Ca2IrCrO6 (P-1)

The starting structure is Materials Project mp-1367307.

VASP relaxed the atoms and the lattice in PBE+U, with PBE PAW potentials (O, Ca_pv, Cr_pv, Ir), a 520 eV cutoff, Gaussian smearing of 0.05 eV, U = 3.7 eV on Cr d and 5×4×3 k-points along the computed cell's own vectors. r2SCAN was run once at that geometry, with no U, from the same starting spins. Its potential for Cr has the 3p shell in the core. The spins are collinear and spin–orbit coupling is left out, so no moment has an orbital part. An atom's moment is the part within a sphere round it, so the atoms' moments needn't add up to the cell's. In a test, such moments on V to Ni lay typically 0.2 to 0.4 μB from measured ordered moments. In a test, a search of spin orders like the one below ended with antiparallel spins for three in four known antiferromagnets, and with parallel ones for seven in eight ferromagnets.

Computing times, on virtual CPUs of a shared Intel Xeon server
Method | k-points | Work | Runs | Total CPU time
PBE+U (VASP) | 5×4×3 | 1 cell of 20 atoms, relaxed | 11 | 5.2 h
r2SCAN (VASP) | 5×4×3 | 1 cell of 20 atoms, fixed geometry | 1 | 5.6 h
A total includes any relaxation, mostly from another method's geometry, and further runs for band edges, spin states, other properties or references, whose cells and meshes can differ.

The relaxed crystal lies within 0.1 Å of the higher symmetry P21/c. In a test of crystals so near a higher symmetry, about one in twenty had stopped over 1 meV per atom short of its minimum. In a metal, r2SCAN tends to overstate moments. The PBE+U formation energy is against the pure elements, each relaxed by the same method but with no U on Cr. It includes the fitted corrections of Wang et al. (2021) that the Materials Project uses: −0.687 eV for each O and −1.999 eV for each Cr. In a test on known compounds, such values lay typically 0.05 eV per atom from measured enthalpies, and over 0.18 in one case of ten. It doesn't show whether the crystal is stable against other compounds.

Property | Method and value
Net spin moment of the 20-atom cell | PBE+U gives 6.33 μB, r2SCAN gives 2.00 μB
Formation energy | PBE+U gives −2.405 eV/atom
Volume | PBE+U gives 11.59 Å³ per atom

In PBE+U the state given has antiparallel spins that don't cancel, and no gap or one of under 0.1 eV. Its spins started with sizes of 4 μB on Cr and 1 μB on Ir. The crystal was first relaxed from a start with parallel spins, and one other pattern of signs was then tried at that geometry. The first state was taken further. The other had antiparallel spins that cancel, and lay 5 meV per atom of Cr above it. So small a difference leaves the true order open. While the symmetry was kept, the lowest of these states had partly filled d levels and no gap. So it was relaxed again with no symmetry, which lets the d orbitals fill otherwise. That lowered it by 7 meV per atom, and gave the structure and values here. The orders weren't compared again. Any distortions of under 0.02 Å were then averaged out. The crystal started in the space group P21/c and ended in P-1. That change may belong to this one state at 0 K, and need not be seen in a sample. r2SCAN reached another spin state than PBE+U did.

The crystal is triclinic (P-1). Its 20-atom cell in POSCAR format:
Ca2IrCrO6
1.0
5.3934 0.0043 -0.0013
0.0044 5.5823 0.0045
-5.3876 0.0019 7.6984
O Ca Cr Ir
12 4 2 2
Direct
0.1572 0.5288 0.2522
0.7502 0.7975 0.9515
0.3543 0.7945 0.55
0.6475 0.2958 0.9498
0.2494 0.2984 0.5476
0.8417 0.0274 0.2477
0.1569 0.9697 0.7503
0.7492 0.6988 0.4504
0.3512 0.7013 0.0482
0.2484 0.1996 0.0466
0.6443 0.2027 0.4481
0.8415 0.4684 0.7459
0.7355 0.0546 0.7497
0.2627 0.5546 0.7482
0.7359 0.4425 0.2499
0.2631 0.9425 0.2483
0.9993 0.4986 0.999
0.9993 0.9986 0.499
0.4993 0.4986 0.499
0.4993 0.9986 0.999

Spin moments in μB, in the same order of atoms:
PBE+U: 0.10 −0.10 0.09 −0.08 0.10 −0.07 −0.07 0.10 −0.08 −0.10 0.09 0.10 0.00 0.00 0.00 0.00 2.89 2.90 1.03 −0.82
r2SCAN: −0.12 −0.11 −0.12 −0.11 −0.11 −0.11 −0.11 −0.11 −0.11 −0.11 −0.12 −0.12 0.00 0.00 0.00 0.00 2.73 2.73 −1.03 −1.00